Computed properties of Hf2Se3S (P-3m1)

Hf2Se3S was built from SnS2 (P-3m1) by replacing Sn by Hf, then replacing 75% of the S by Se in an ordered pattern.

Method
Our DFT code relaxed the cell in PBE+D3(BJ), with our DFT code's soft PAW datasets, plane waves to 420 eV, Gaussian smearing of 0.02 eV. That geometry also served for LAK (VASP). A copy was also relaxed with the machine-learned potential SevenNet-l3i5+D3(BJ).

Computing times, on virtual CPUs of a shared Intel Xeon (Granite Rapids) server
Method | k-points | One run
PBE+D3(BJ) (our DFT code) | 5×4×4 | 94 s on 1 CPU
LAK (VASP) | 5×4×4 | not given
SevenNet-l3i5+D3(BJ) | n/a | under 1 s on 1 CPU
One run is the wall time to compute the 12-atom cell from scratch, at fixed geometry with those k-points, plus any analysis of its bands, orbitals and charges, which differs between methods.

The formation energy's elemental references include the S8 molecule.

Properties
Property | Method and value
Band gap (eV) | PBE+D3(BJ) gives 0.34, LAK gives 0.84
Formation energy (eV/atom) | PBE+D3(BJ) gives −1.416, SevenNet-l3i5+D3(BJ) gives −1.428
Volume per atom (Å³) | PBE+D3(BJ) gives 23.71, SevenNet-l3i5+D3(BJ) gives 23.87
Bulk modulus (GPa) | PBE+D3(BJ) gives 37, SevenNet-l3i5+D3(BJ) gives 38

In PBE+D3(BJ) the gap is indirect; the valence edge is mainly Se p; the conduction edge is mainly Hf d.

Experiment
The measured band gap is 1.349 eV at 300 K (Lin et al., 2022; on samples of about this composition whose sites are disordered), while PBE+D3(BJ) gives 0.34 eV.

Stability
At 0 K, PBE+D3(BJ) finds no imaginary vibration at the zone centre.

Structure
data_Hf2Se3S
_symmetry_space_group_name_H-M 'P-3m1'
_symmetry_Int_Tables_number 164
_cell_length_a 7.378
_cell_length_b 7.378
_cell_length_c 6.035
_cell_angle_alpha 90
_cell_angle_beta 90
_cell_angle_gamma 120
loop_
_atom_site_label
_atom_site_fract_x
_atom_site_fract_y
_atom_site_fract_z
Se1 0.3331 0.1665 0.2658
S1 0.3333 0.6667 0.2327
Hf1 0 0.5 0
Hf2 0 0 0